Relaxed structures: Ta2C

Biaxial strain was applied to Ta2C in the (0001) plane. Positive strain is tensile. The atoms and the rest of the lattice relaxed, so that the only stress is the imposed one.

Ta2C (P-3m1), -2% biaxial strain in the (0001) plane, relaxed in PBEsol (GPAW):
{"group": "P-3m1", "cell": {"a": 3.036, "c": 4.982}, "sites": [["C", "1a", 0, 0, 0], ["Ta", "2d", "1/3", "2/3", 0.7457]]}

Ta2C (P-3m1), +1% biaxial strain in the (0001) plane, relaxed in PBEsol (GPAW):
{"group": "P-3m1", "cell": {"a": 3.129, "c": 4.897}, "sites": [["C", "1a", 0, 0, 0], ["Ta", "2d", "1/3", "2/3", 0.7474]]}

Ta2C (P-3m1), +2% biaxial strain in the (0001) plane, relaxed in PBEsol (GPAW):
{"group": "P-3m1", "cell": {"a": 3.16, "c": 4.871}, "sites": [["C", "1a", 0, 0, 0], ["Ta", "2d", "1/3", "2/3", 0.7481]]}

Ta2C (P-3m1), +2% biaxial strain in the (0001) plane, other dimensions held, relaxed in PBEsol (GPAW):
{"group": "P-3m1", "cell": {"a": 3.16, "c": 4.924}, "sites": [["C", "1a", 0, 0, 0], ["Ta", "2d", "1/3", "2/3", 0.7488]]}
